Relaxed structures: Ga3Al3P2As4

In Ga3Al3P2As4, every As atom was replaced by Sb or Bi. Each began in the structure of Ga3Al3P2As4, and the atoms and the lattice relaxed within its symmetry.

Ga3Al3P2As4 (P3m1), relaxed in r2SCAN (our DFT code):
{"group": "P3m1", "cell": {"a": 3.951, "c": 19.527}, "sites": [["Al", "1b", "1/3", "2/3", 0.3376], ["Al", "1b", "1/3", "2/3", 0.9982], ["Al", "1c", "2/3", "1/3", 0.4982], ["As", "1b", "1/3", "2/3", 0.1245], ["As", "1c", "2/3", "1/3", 0.2941], ["As", "1c", "2/3", "1/3", 0.6245], ["As", "1c", "2/3", "1/3", 0.955], ["Ga", "1b", "1/3", "2/3", 0.6686], ["Ga", "1c", "2/3", "1/3", 0.1684], ["Ga", "1c", "2/3", "1/3", 0.8289], ["P", "1b", "1/3", "2/3", 0.4597], ["P", "1b", "1/3", "2/3", 0.7902]]}

Ga3Al3P2As4 (P3m1), relaxed in optPBE-vdW (VASP):
{"group": "P3m1", "cell": {"a": 4.003, "c": 19.8}, "sites": [["Al", "1b", "1/3", "2/3", 0.3384], ["Al", "1b", "1/3", "2/3", 0.9983], ["Al", "1c", "2/3", "1/3", 0.4976], ["As", "1b", "1/3", "2/3", 0.1244], ["As", "1c", "2/3", "1/3", 0.2951], ["As", "1c", "2/3", "1/3", 0.6236], ["As", "1c", "2/3", "1/3", 0.9553], ["Ga", "1b", "1/3", "2/3", 0.6682], ["Ga", "1c", "2/3", "1/3", 0.1689], ["Ga", "1c", "2/3", "1/3", 0.8287], ["P", "1b", "1/3", "2/3", 0.4597], ["P", "1b", "1/3", "2/3", 0.7898]]}

Ga3Al3P2As4 (P3m1), relaxed in LDA (CP2K):
{"group": "P3m1", "cell": {"a": 3.917, "c": 19.365}, "sites": [["Al", "1b", "1/3", "2/3", 0.3377], ["Al", "1b", "1/3", "2/3", 0.9981], ["Al", "1c", "2/3", "1/3", 0.4982], ["As", "1b", "1/3", "2/3", 0.1244], ["As", "1c", "2/3", "1/3", 0.2942], ["As", "1c", "2/3", "1/3", 0.6245], ["As", "1c", "2/3", "1/3", 0.955], ["Ga", "1b", "1/3", "2/3", 0.6687], ["Ga", "1c", "2/3", "1/3", 0.1684], ["Ga", "1c", "2/3", "1/3", 0.8287], ["P", "1b", "1/3", "2/3", 0.4597], ["P", "1b", "1/3", "2/3", 0.7902]]}

Ga3Al3P2Sb4 (P3m1), relaxed in PBEsol (our DFT code):
{"group": "P3m1", "cell": {"a": 4.164, "c": 20.642}, "sites": [["Al", "1b", "1/3", "2/3", 0.3482], ["Al", "1b", "1/3", "2/3", 0.9957], ["Al", "1c", "2/3", "1/3", 0.495], ["Ga", "1b", "1/3", "2/3", 0.6718], ["Ga", "1c", "2/3", "1/3", 0.1719], ["Ga", "1c", "2/3", "1/3", 0.8191], ["P", "1b", "1/3", "2/3", 0.4635], ["P", "1b", "1/3", "2/3", 0.7867], ["Sb", "1b", "1/3", "2/3", 0.1249], ["Sb", "1c", "2/3", "1/3", 0.2993], ["Sb", "1c", "2/3", "1/3", 0.6242], ["Sb", "1c", "2/3", "1/3", 0.9478]]}

Ga3Al3P2Sb4 (P3m1), relaxed in optPBE-vdW (VASP):
{"group": "P3m1", "cell": {"a": 4.233, "c": 20.999}, "sites": [["Al", "1b", "1/3", "2/3", 0.3482], ["Al", "1b", "1/3", "2/3", 0.9959], ["Al", "1c", "2/3", "1/3", 0.4948], ["Ga", "1b", "1/3", "2/3", 0.6713], ["Ga", "1c", "2/3", "1/3", 0.1722], ["Ga", "1c", "2/3", "1/3", 0.8196], ["P", "1b", "1/3", "2/3", 0.4627], ["P", "1b", "1/3", "2/3", 0.7862], ["Sb", "1b", "1/3", "2/3", 0.1248], ["Sb", "1c", "2/3", "1/3", 0.3], ["Sb", "1c", "2/3", "1/3", 0.6236], ["Sb", "1c", "2/3", "1/3", 0.9487]]}

Ga3Al3P2Bi4 (P3m1), relaxed in PBEsol (our DFT code):
{"group": "P3m1", "cell": {"a": 4.249, "c": 21.188}, "sites": [["Al", "1b", "1/3", "2/3", 0.3528], ["Al", "1b", "1/3", "2/3", 0.9944], ["Al", "1c", "2/3", "1/3", 0.4933], ["Bi", "1b", "1/3", "2/3", 0.1243], ["Bi", "1c", "2/3", "1/3", 0.3018], ["Bi", "1c", "2/3", "1/3", 0.6231], ["Bi", "1c", "2/3", "1/3", 0.9449], ["Ga", "1b", "1/3", "2/3", 0.6737], ["Ga", "1c", "2/3", "1/3", 0.1739], ["Ga", "1c", "2/3", "1/3", 0.8151], ["P", "1b", "1/3", "2/3", 0.4651], ["P", "1b", "1/3", "2/3", 0.7856]]}

Ga3Al3P2Bi4 (P3m1), relaxed in optPBE-vdW (VASP):
{"group": "P3m1", "cell": {"a": 4.326, "c": 21.555}, "sites": [["Al", "1b", "1/3", "2/3", 0.3525], ["Al", "1b", "1/3", "2/3", 0.9943], ["Al", "1c", "2/3", "1/3", 0.4935], ["Bi", "1b", "1/3", "2/3", 0.1242], ["Bi", "1c", "2/3", "1/3", 0.3026], ["Bi", "1c", "2/3", "1/3", 0.6228], ["Bi", "1c", "2/3", "1/3", 0.9459], ["Ga", "1b", "1/3", "2/3", 0.6733], ["Ga", "1c", "2/3", "1/3", 0.1741], ["Ga", "1c", "2/3", "1/3", 0.8155], ["P", "1b", "1/3", "2/3", 0.4641], ["P", "1b", "1/3", "2/3", 0.7852]]}

Ga3Al3P2Bi4 (P3m1), relaxed in LDA (CP2K):
{"group": "P3m1", "cell": {"a": 4.209, "c": 20.944}, "sites": [["Al", "1b", "1/3", "2/3", 0.3514], ["Al", "1b", "1/3", "2/3", 0.9945], ["Al", "1c", "2/3", "1/3", 0.4938], ["Bi", "1b", "1/3", "2/3", 0.1243], ["Bi", "1c", "2/3", "1/3", 0.3015], ["Bi", "1c", "2/3", "1/3", 0.6235], ["Bi", "1c", "2/3", "1/3", 0.9459], ["Ga", "1b", "1/3", "2/3", 0.6734], ["Ga", "1c", "2/3", "1/3", 0.1735], ["Ga", "1c", "2/3", "1/3", 0.8161], ["P", "1b", "1/3", "2/3", 0.4643], ["P", "1b", "1/3", "2/3", 0.7858]]}

Ga3Al3P2Sb4 (P3m1), held on the lattice of Ga3Al3P2As4, relaxed in r2SCAN (our DFT code):
{"group": "P3m1", "cell": {"a": 3.951, "c": 19.53}, "sites": [["Al", "1b", "1/3", "2/3", 0.3498], ["Al", "1b", "1/3", "2/3", 0.9959], ["Al", "1c", "2/3", "1/3", 0.4936], ["Ga", "1b", "1/3", "2/3", 0.6722], ["Ga", "1c", "2/3", "1/3", 0.1723], ["Ga", "1c", "2/3", "1/3", 0.8178], ["P", "1b", "1/3", "2/3", 0.4659], ["P", "1b", "1/3", "2/3", 0.7879], ["Sb", "1b", "1/3", "2/3", 0.1243], ["Sb", "1c", "2/3", "1/3", 0.2992], ["Sb", "1c", "2/3", "1/3", 0.6228], ["Sb", "1c", "2/3", "1/3", 0.9464]]}

Ga3Al3P2Sb4 (P3m1), held on the lattice of Ga3Al3P2As4, relaxed in PBEsol (our DFT code):
{"group": "P3m1", "cell": {"a": 3.945, "c": 19.496}, "sites": [["Al", "1b", "1/3", "2/3", 0.3508], ["Al", "1b", "1/3", "2/3", 0.9957], ["Al", "1c", "2/3", "1/3", 0.4929], ["Ga", "1b", "1/3", "2/3", 0.6722], ["Ga", "1c", "2/3", "1/3", 0.1727], ["Ga", "1c", "2/3", "1/3", 0.8167], ["P", "1b", "1/3", "2/3", 0.4671], ["P", "1b", "1/3", "2/3", 0.788], ["Sb", "1b", "1/3", "2/3", 0.1242], ["Sb", "1c", "2/3", "1/3", 0.2996], ["Sb", "1c", "2/3", "1/3", 0.6224], ["Sb", "1c", "2/3", "1/3", 0.9456]]}

Ga3Al3P2Sb4 (P3m1), held on the lattice of Ga3Al3P2As4, relaxed in optPBE-vdW (VASP):
{"group": "P3m1", "cell": {"a": 4.002, "c": 19.803}, "sites": [["Al", "1b", "1/3", "2/3", 0.3501], ["Al", "1b", "1/3", "2/3", 0.9958], ["Al", "1c", "2/3", "1/3", 0.4935], ["Ga", "1b", "1/3", "2/3", 0.6721], ["Ga", "1c", "2/3", "1/3", 0.1726], ["Ga", "1c", "2/3", "1/3", 0.8177], ["P", "1b", "1/3", "2/3", 0.4657], ["P", "1b", "1/3", "2/3", 0.7877], ["Sb", "1b", "1/3", "2/3", 0.124], ["Sb", "1c", "2/3", "1/3", 0.2997], ["Sb", "1c", "2/3", "1/3", 0.6225], ["Sb", "1c", "2/3", "1/3", 0.9465]]}

Ga3Al3P2Sb4 (P3m1), held on the lattice of Ga3Al3P2As4, relaxed in LDA (CP2K):
{"group": "P3m1", "cell": {"a": 3.916, "c": 19.37}, "sites": [["Al", "1b", "1/3", "2/3", 0.3499], ["Al", "1b", "1/3", "2/3", 0.9958], ["Al", "1c", "2/3", "1/3", 0.4933], ["Ga", "1b", "1/3", "2/3", 0.672], ["Ga", "1c", "2/3", "1/3", 0.1725], ["Ga", "1c", "2/3", "1/3", 0.8177], ["P", "1b", "1/3", "2/3", 0.4662], ["P", "1b", "1/3", "2/3", 0.788], ["Sb", "1b", "1/3", "2/3", 0.124], ["Sb", "1c", "2/3", "1/3", 0.2996], ["Sb", "1c", "2/3", "1/3", 0.6224], ["Sb", "1c", "2/3", "1/3", 0.9465]]}
